Computed properties of BaGeMoO6 (P312)

BaGeMoO6 was modelled from SrGeMoO6 (P312; itself made from PbAs2O6 by substitution) by replacing Sr by Ba.

GPAW relaxed the cell in PBE, with GPAW's PBE PAW data sets, plane waves to 800 eV, Gaussian smearing of 0.02 eV. That geometry also served for the hybrid HSE03 (VASP) and r2SCAN (VASP). A copy was also relaxed with the machine-learned potential PET-MAD-S 1.6.

Computing times, on virtual CPUs of a shared server
Method | k-points | One run
PBE (GPAW) | 6×6×5 | 4.6 min on 2 CPUs
r2SCAN (VASP) | 6×6×5 | not given
HSE03 (VASP) | 3×3×3 | not given
PET-MAD-S 1.6 | n/a | under 1 s on 1 CPU
One run is the wall time to compute the 9-atom cell from scratch, at fixed geometry with those k-points, plus any analysis of its bands, orbitals and charges, which differs between methods.

The crystal is trigonal (P312). Its primitive cell in fractional coordinates:
a, b, c = 5.193, 5.193, 5.765 Å; α, β, γ = 90°, 90°, 120°
O 0.7308 0.0646 0.6896
O 0.9354 0.6662 0.6896
O 0.3338 0.2692 0.6896
O 0.7308 0.6662 0.3104
O 0.3338 0.0646 0.3104
O 0.9354 0.2692 0.3104
Ge 0.6667 0.3333 0.5
Ba 0.3333 0.6667 0
Mo 0 0 0.5

Ba has 6 O at 2.73 Å; Ge has 6 O at 1.93 Å; Mo has 6 O at 1.93 Å.

At 0 K, PBE finds it unstable, with imaginary vibration at the zone centre (down to 55i cm⁻¹).

Property | Method and value
Band gap (eV) | PBE gives 1.65, HSE03 gives 2.70, r2SCAN gives 1.99
Formation energy (eV/atom) | PBE gives −2.126
Volume per atom (Å³) | PBE gives 14.96, PET-MAD-S 1.6 gives 14.48
Bulk modulus (GPa) | PBE gives 91, PET-MAD-S 1.6 gives 101
Harmonic-mean electron mass (m_e) | PBE gives 0.801, r2SCAN gives 0.843
Harmonic-mean hole mass (m_e) | PBE gives 2.65, r2SCAN gives 2.72

In PBE the gap is direct; the valence edge is mainly O p; the conduction edge is mainly Mo d.